Relaxed structures: LaBiAl2O6

In LaBiAl2O6, one Bi atom in 4 was replaced by Ti, Sn or Pb. All runs used one cell of 40 atoms, in which the atoms and the lattice relaxed.

LaBiAl2O6 (R3), relaxed in r2SCAN:
{"group": "R3", "cell": {"a": 5.371, "c": 13.154}, "sites": [["Al", "3a", 0, 0, 0.2143], ["Al", "3a", 0, 0, 0.7183], ["Bi", "3a", 0, 0, 0.4866], ["La", "3a", 0, 0, 0.9695], ["O", "9b", 0.1234, 0.7898, 0.7967], ["O", "9b", 0.1345, 0.3436, 0.2917]]}

LaBiAl2O6 (R3), relaxed in r2SCAN+rVV10:
{"group": "R3", "cell": {"a": 5.356, "c": 13.105}, "sites": [["Al", "3a", 0, 0, 0.2146], ["Al", "3a", 0, 0, 0.718], ["Bi", "3a", 0, 0, 0.4854], ["La", "3a", 0, 0, 0.969], ["O", "9b", 0.1237, 0.7901, 0.7968], ["O", "9b", 0.135, 0.3431, 0.2921]]}

Ti substituting for Bi in LaBiAl2O6 (R3), 1 in 4, spin-polarized, relaxed in r2SCAN (doubtful: the run may have ended in a false, metastable or unconverged electronic or spin state):
{"group": "R3", "cell": {"a": 10.682, "c": 13.147}, "sites": [["Al", "3a", 0, 0, 0.2138], ["Al", "3a", 0, 0, 0.7204], ["Al", "9b", 0.0047, 0.5018, 0.2138], ["Al", "9b", 0.1694, 0.8306, 0.0511], ["Bi", "9b", 0.1621, 0.8267, 0.817], ["La", "3a", 0, 0, 0.9689], ["La", "9b", 0.0029, 0.5014, 0.9686], ["O", "9b", 0.0015, 0.2748, 0.9607], ["O", "9b", 0.0021, 0.7228, 0.4616], ["O", "9b", 0.0053, 0.7719, 0.9573], ["O", "9b", 0.0531, 0.8965, 0.6239], ["O", "9b", 0.0631, 0.1692, 0.1288], ["O", "9b", 0.1314, 0.4626, 0.1322], ["O", "9b", 0.1688, 0.0579, 0.7969], ["O", "9b", 0.1721, 0.1053, 0.289], ["Ti", "3a", 0, 0, 0.51]]}

Ti substituting for Bi in LaBiAl2O6 (R3), 1 in 4, spin-polarized, relaxed in PBEsol:
{"group": "R3", "cell": {"a": 10.665, "c": 13.095}, "sites": [["Al", "3a", 0, 0, 0.2142], ["Al", "3a", 0, 0, 0.7207], ["Al", "9b", 0.0039, 0.5015, 0.2141], ["Al", "9b", 0.1691, 0.3391, 0.0504], ["Bi", "9b", 0.1631, 0.8268, 0.8143], ["La", "3a", 0, 0, 0.9683], ["La", "9b", 0.005, 0.5028, 0.9686], ["O", "9b", 0.001, 0.2762, 0.9615], ["O", "9b", 0.0016, 0.7225, 0.4619], ["O", "9b", 0.0044, 0.7731, 0.9586], ["O", "9b", 0.0524, 0.8952, 0.6241], ["O", "9b", 0.0612, 0.1691, 0.1286], ["O", "9b", 0.1327, 0.4645, 0.1324], ["O", "9b", 0.1693, 0.0578, 0.7967], ["O", "9b", 0.1733, 0.1067, 0.2878], ["Ti", "3a", 0, 0, 0.5154]]}

Ti substituting for Bi in LaBiAl2O6 (R3), 1 in 4, spin-polarized, relaxed in r2SCAN+rVV10 (doubtful: the run may have ended in a false, metastable or unconverged electronic or spin state):
{"group": "R3", "cell": {"a": 10.654, "c": 13.101}, "sites": [["Al", "3a", 0, 0, 0.214], ["Al", "3a", 0, 0, 0.7203], ["Al", "9b", 0.0046, 0.5018, 0.2141], ["Al", "9b", 0.1694, 0.8306, 0.0508], ["Bi", "9b", 0.1624, 0.8266, 0.8158], ["La", "3a", 0, 0, 0.9684], ["La", "9b", 0.0032, 0.5015, 0.9684], ["O", "9b", 0.001, 0.2742, 0.9614], ["O", "9b", 0.0023, 0.7229, 0.4615], ["O", "9b", 0.0052, 0.7716, 0.9576], ["O", "9b", 0.0532, 0.8965, 0.6242], ["O", "9b", 0.0634, 0.1692, 0.1289], ["O", "9b", 0.1315, 0.4626, 0.1324], ["O", "9b", 0.1688, 0.0577, 0.7971], ["O", "9b", 0.172, 0.1047, 0.2892], ["Ti", "3a", 0, 0, 0.5091]]}

Sn substituting for Bi in LaBiAl2O6 (R3), 1 in 4, spin-polarized, relaxed in r2SCAN:
{"group": "R3", "cell": {"a": 10.728, "c": 13.161}, "sites": [["Al", "3a", 0, 0, 0.2144], ["Al", "3a", 0, 0, 0.72], ["Al", "9b", 0.0009, 0.5005, 0.2144], ["Al", "9b", 0.1672, 0.8321, 0.0511], ["Bi", "9b", 0.1641, 0.8292, 0.8185], ["La", "3a", 0, 0, 0.9693], ["La", "9b", 0.0027, 0.5009, 0.9696], ["O", "9b", 0.001, 0.7245, 0.4625], ["O", "9b", 0.0032, 0.2727, 0.9596], ["O", "9b", 0.0053, 0.7721, 0.9579], ["O", "9b", 0.0574, 0.8978, 0.6242], ["O", "9b", 0.0624, 0.1675, 0.1293], ["O", "9b", 0.115, 0.4472, 0.1311], ["O", "9b", 0.1677, 0.0601, 0.7967], ["O", "9b", 0.1733, 0.1056, 0.2893], ["Sn", "3a", 0, 0, 0.499]]}

Sn substituting for Bi in LaBiAl2O6 (R3), 1 in 4, spin-polarized, relaxed in PBEsol:
{"group": "R3", "cell": {"a": 10.705, "c": 13.092}, "sites": [["Al", "3a", 0, 0, 0.2809], ["Al", "3a", 0, 0, 0.785], ["Al", "9b", 0.0018, 0.5012, 0.2832], ["Al", "9b", 0.1669, 0.8326, 0.1182], ["Bi", "9b", 0.0017, 0.5033, 0.5182], ["La", "3a", 0, 0, 0.0317], ["La", "9b", 0.1678, 0.8321, 0.3647], ["O", "9b", 0.0007, 0.2176, 0.5356], ["O", "9b", 0.0568, 0.6675, 0.2036], ["O", "9b", 0.0586, 0.1679, 0.2028], ["O", "9b", 0.0614, 0.392, 0.7061], ["O", "9b", 0.0655, 0.8926, 0.7099], ["O", "9b", 0.107, 0.6711, 0.7073], ["O", "9b", 0.1606, 0.1042, 0.3741], ["O", "9b", 0.1675, 0.06, 0.8705], ["Sn", "3a", 0, 0, 0.5048]]}

Sn substituting for Bi in LaBiAl2O6 (R3), 1 in 4, spin-polarized, relaxed in r2SCAN+rVV10:
{"group": "R3", "cell": {"a": 10.698, "c": 13.112}, "sites": [["Al", "3a", 0, 0, 0.2147], ["Al", "3a", 0, 0, 0.7197], ["Al", "9b", 0.0009, 0.5005, 0.2147], ["Al", "9b", 0.1673, 0.8322, 0.0508], ["Bi", "9b", 0.1643, 0.8291, 0.8172], ["La", "3a", 0, 0, 0.9688], ["La", "9b", 0.0027, 0.501, 0.9692], ["O", "9b", 0.0009, 0.7245, 0.4627], ["O", "9b", 0.0029, 0.2723, 0.9601], ["O", "9b", 0.0051, 0.7717, 0.9583], ["O", "9b", 0.0577, 0.8979, 0.6246], ["O", "9b", 0.0624, 0.1675, 0.1295], ["O", "9b", 0.1151, 0.4473, 0.1313], ["O", "9b", 0.1677, 0.0601, 0.7969], ["O", "9b", 0.1732, 0.1052, 0.2896], ["Sn", "3a", 0, 0, 0.4981]]}

Pb substituting for Bi in LaBiAl2O6 (R3), 1 in 4, spin-polarized, relaxed in r2SCAN:
{"group": "R3", "cell": {"a": 10.741, "c": 13.146}, "sites": [["Al", "3a", 0, 0, 0.283], ["Al", "3a", 0, 0, 0.7857], ["Al", "9b", 0.0002, 0.5007, 0.2829], ["Al", "9b", 0.1664, 0.8323, 0.1176], ["Bi", "9b", 0.1653, 0.831, 0.8488], ["La", "3a", 0, 0, 0.0315], ["La", "9b", 0.0021, 0.5017, 0.0314], ["O", "9b", 0.0005, 0.7256, 0.5358], ["O", "9b", 0.0609, 0.1674, 0.2021], ["O", "9b", 0.0647, 0.893, 0.7085], ["O", "9b", 0.0648, 0.3931, 0.7083], ["O", "9b", 0.106, 0.6719, 0.7076], ["O", "9b", 0.1101, 0.4429, 0.204], ["O", "9b", 0.165, 0.1019, 0.3709], ["O", "9b", 0.1673, 0.0596, 0.8704], ["Pb", "3a", 0, 0, 0.5195]]}

Pb substituting for Bi in LaBiAl2O6 (R3), 1 in 4, spin-polarized, relaxed in PBEsol:
{"group": "R3", "cell": {"a": 10.72, "c": 13.073}, "sites": [["Al", "3a", 0, 0, 0.2837], ["Al", "3a", 0, 0, 0.7852], ["Al", "9b", 0.0002, 0.5006, 0.2837], ["Al", "9b", 0.1665, 0.8324, 0.1172], ["Bi", "9b", 0.1659, 0.8312, 0.8524], ["La", "3a", 0, 0, 0.0322], ["La", "9b", 0.0017, 0.5016, 0.0322], ["O", "9b", 0.0005, 0.7242, 0.5355], ["O", "9b", 0.0592, 0.1673, 0.2017], ["O", "9b", 0.0625, 0.8915, 0.7074], ["O", "9b", 0.0626, 0.3915, 0.7071], ["O", "9b", 0.1076, 0.6711, 0.7064], ["O", "9b", 0.1109, 0.4435, 0.2035], ["O", "9b", 0.1658, 0.1043, 0.3695], ["O", "9b", 0.1671, 0.0577, 0.8701], ["Pb", "3a", 0, 0, 0.5229]]}

Pb substituting for Bi in LaBiAl2O6 (R3), 1 in 4, spin-polarized, relaxed in r2SCAN+rVV10:
{"group": "R3", "cell": {"a": 10.711, "c": 13.095}, "sites": [["Al", "3a", 0, 0, 0.2833], ["Al", "3a", 0, 0, 0.7855], ["Al", "9b", 0.0002, 0.5007, 0.2832], ["Al", "9b", 0.1665, 0.8324, 0.1174], ["Bi", "9b", 0.1653, 0.8308, 0.8503], ["La", "3a", 0, 0, 0.0318], ["La", "9b", 0.0018, 0.5015, 0.0318], ["O", "9b", 0.0004, 0.7256, 0.5357], ["O", "9b", 0.0608, 0.1673, 0.2019], ["O", "9b", 0.065, 0.8935, 0.7081], ["O", "9b", 0.065, 0.3935, 0.7078], ["O", "9b", 0.1056, 0.6717, 0.7072], ["O", "9b", 0.11, 0.4429, 0.2037], ["O", "9b", 0.1652, 0.1019, 0.3704], ["O", "9b", 0.1673, 0.0598, 0.8702], ["Pb", "3a", 0, 0, 0.5208]]}
